Relaxed structures: Sr2Cu2ZnO2Se2

The amount of As in Sr2Cu2ZnO2Se2 was varied, by putting it in place of one Se atom in cells of 45 and 18 atoms. In each cell the atoms and the lattice relaxed.

Sr2Cu2ZnO2Se2 (I4/mmm), relaxed in r2SCAN:
{"group": "I4/mmm", "cell": {"a": 4.051, "c": 18.438}, "sites": [["Cu", "4d", 0, 0.5, 0.25], ["O", "4c", 0, 0.5, 0], ["Se", "4e", 0, 0, 0.1698], ["Sr", "4e", 0, 0, 0.412], ["Zn", "2a", 0, 0, 0]]}

Sr2Cu2ZnO2Se2 (I4/mmm), relaxed in r2SCAN+D4:
{"group": "I4/mmm", "cell": {"a": 4.04, "c": 18.312}, "sites": [["Cu", "4d", 0, 0.5, 0.25], ["O", "4c", 0, 0.5, 0], ["Se", "4e", 0, 0, 0.1695], ["Sr", "4e", 0, 0, 0.4118], ["Zn", "2a", 0, 0, 0]]}

As substituting for Se in Sr2Cu2ZnO2Se2 (I4/mmm), 10% As, relaxed in r2SCAN:
{"group": "I4", "cell": {"a": 9.06, "c": 18.453}, "sites": [["As", "2a", 0, 0, 0.9654], ["Cu", "4b", 0, 0.5, 0.0513], ["Cu", "8c", 0.0939, 0.8116, 0.0453], ["Cu", "8c", 0.1, 0.7994, 0.5506], ["O", "4b", 0, 0.5, 0.3003], ["O", "8c", 0.0991, 0.8002, 0.3], ["O", "8c", 0.1009, 0.7991, 0.7998], ["Se", "2a", 0, 0, 0.6294], ["Se", "8c", 0.0994, 0.2995, 0.1294], ["Se", "8c", 0.1001, 0.2999, 0.4717], ["Sr", "2a", 0, 0, 0.212], ["Sr", "2a", 0, 0, 0.3877], ["Sr", "8c", 0.0991, 0.2978, 0.713], ["Sr", "8c", 0.1005, 0.3015, 0.8883], ["Zn", "2a", 0, 0, 0.8111], ["Zn", "8c", 0.1001, 0.3, 0.2997]]}

As substituting for Se in Sr2Cu2ZnO2Se2 (I4/mmm), 10% As, relaxed in PBEsol:
{"group": "I4", "cell": {"a": 9.009, "c": 18.108}, "sites": [["As", "2a", 0, 0, 0.9659], ["Cu", "4b", 0, 0.5, 0.051], ["Cu", "8c", 0.0957, 0.8093, 0.0458], ["Cu", "8c", 0.1006, 0.7994, 0.5504], ["O", "4b", 0, 0.5, 0.3003], ["O", "8c", 0.0992, 0.8003, 0.2999], ["O", "8c", 0.1008, 0.7992, 0.7996], ["Se", "2a", 0, 0, 0.6293], ["Se", "8c", 0.0993, 0.2997, 0.1296], ["Se", "8c", 0.1, 0.3, 0.4712], ["Sr", "2a", 0, 0, 0.2109], ["Sr", "2a", 0, 0, 0.3883], ["Sr", "8c", 0.0991, 0.2976, 0.7122], ["Sr", "8c", 0.1004, 0.3014, 0.8892], ["Zn", "2a", 0, 0, 0.8126], ["Zn", "8c", 0.1001, 0.3001, 0.2996]]}

As substituting for Se in Sr2Cu2ZnO2Se2 (I4/mmm), 10% As, relaxed in r2SCAN+D4:
{"group": "I4", "cell": {"a": 9.035, "c": 18.327}, "sites": [["As", "2a", 0, 0, 0.9654], ["Cu", "4b", 0, 0.5, 0.0512], ["Cu", "8c", 0.0949, 0.8115, 0.0455], ["Cu", "8c", 0.1002, 0.7992, 0.5505], ["O", "4b", 0, 0.5, 0.3002], ["O", "8c", 0.0992, 0.8002, 0.3], ["O", "8c", 0.1009, 0.7991, 0.7997], ["Se", "2a", 0, 0, 0.6295], ["Se", "8c", 0.0993, 0.2996, 0.1298], ["Se", "8c", 0.1001, 0.3, 0.4713], ["Sr", "2a", 0, 0, 0.2117], ["Sr", "2a", 0, 0, 0.3879], ["Sr", "8c", 0.0992, 0.2977, 0.7128], ["Sr", "8c", 0.1004, 0.3015, 0.8885], ["Zn", "2a", 0, 0, 0.8113], ["Zn", "8c", 0.1001, 0.3, 0.2997]]}

As substituting for Se in Sr2Cu2ZnO2Se2 (I4/mmm), 25% As, relaxed in r2SCAN:
18
Lattice="-4.0492 4.0492 0 -4.0486 -4.0486 0 2.0243 2.0243 9.2528" pbc="T T T"
O -4.049 -2.017 -0.001
O -6.066 0 -0.001
Zn -4.049 0 0
O -2.032 0.001 -0.001
O -4.049 2.017 -0.001
Zn 0 0 0.149
Sr -2.024 -2.024 1.636
Sr -2.025 2.025 1.632
As 0 0 3.092
Se -4.049 0 3.257
Cu -1.904 -0.002 4.57
Cu 0.002 1.904 4.57
Cu -4.051 2.145 4.57
Cu -2.145 4.051 4.57
Se -2.024 -2.024 6.083
Se -2.025 2.025 6.086
Sr -4.049 0 7.646
Sr 0 0 7.66

As substituting for Se in Sr2Cu2ZnO2Se2 (I4/mmm), 25% As, relaxed in PBEsol:
18
Lattice="-4.0227 4.0227 0 -4.0216 -4.0216 0 2.0108 2.0108 9.081" pbc="T T T"
Zn -4.022 0.001 0.003
Zn 0 0 0.169
Sr -2.011 -2.011 1.627
Sr -2.011 2.011 1.624
As 0 0 3.026
Se -4.022 0.001 3.177
Cu -1.91 -0.002 4.49
Cu 0.002 1.91 4.49
Cu -4.025 2.113 4.49
Cu -2.113 4.025 4.49
Se -2.011 -2.011 5.975
Se -2.011 2.011 5.974
Sr -4.022 0.001 7.482
Sr 0 0 7.493
O -2.012 0.008 9.076
O -4.015 2.011 9.076
O -0.008 2.012 9.076
O -2.011 4.015 9.076

As substituting for Se in Sr2Cu2ZnO2Se2 (I4/mmm), 25% As, relaxed in r2SCAN+D4:
18
Lattice="-4.0371 4.0371 0 -4.0363 -4.0363 0 2.0181 2.0181 9.1876" pbc="T T T"
Zn 0 0 0.149
Sr -2.018 -2.018 1.631
Sr -2.019 2.019 1.626
As 0 0 3.066
Se -4.037 0 3.225
Cu -1.903 -0.001 4.539
Cu 0.001 1.903 4.539
Cu -4.038 2.134 4.539
Cu -2.134 4.038 4.539
Se -2.018 -2.018 6.049
Se -2.019 2.019 6.051
Sr -4.037 0 7.584
Sr 0 0 7.597
O -2.019 0.008 9.186
O -4.03 2.018 9.186
Zn -2.019 2.019 9.187
O -0.008 2.019 9.186
O -2.018 4.03 9.186
